Co3NiGe2Si2 (Pm)

This crystal was built from Pt3NiGe2Si2 (Pm; itself made from PtSi by substitution) by replacing Pt by Co.

Method
PBEsol: plane-wave DFT (VASP), gave the structure
PET-OMat-S: machine-learned potential, relaxed for itself

Computing times, on virtual CPUs of a shared server
Method | k-points | One run
PBEsol (VASP) | 6×10×6 | 3.4 min on 2 CPUs
PET-OMat-S | n/a | under 1 s on 1 CPU
One run is the wall time to compute the 8-atom cell from scratch, at fixed geometry with those k-points, plus any analysis of its bands, orbitals and charges, which differs between methods.

The density of states is a broadened average over interpolated bands, and can be 20% or more from the value at the Fermi level itself. The properties listed below are for a state with no moment on Co or Ni.

Properties
Formation energy (eV/atom): PBEsol gives −0.471, PET-OMat-S gives −0.369
Volume per atom (Å³): PBEsol gives 12.16, PET-OMat-S gives 12.62
Bulk modulus (GPa): PET-OMat-S gives 164
Density of states at E_F (states/eV per atom): PBEsol gives 0.39

It has no band gap in PBEsol, and the states at the Fermi level are mainly Co d.

Stability
At 0 K, PET-OMat-S finds no imaginary vibration in a supercell of 32 atoms.

Structure
The crystal is monoclinic, Pm (No. 6), with a = 5.221 Å, b = 3.152 Å, c = 5.909 Å, β = 90.0°. Its sites are Si 1a (0.184, 0, 0.430), 1b (0.818, 1/2, 0.566); Ni 1a (0.508, 0, 0.686); Ge 1a (0.696, 0, 0.077), 1b (0.303, 1/2, 0.929); Co 1b (0.492, 1/2, 0.310), 1a (0.000, 0, 0.793), 1b (0.998, 1/2, 0.208).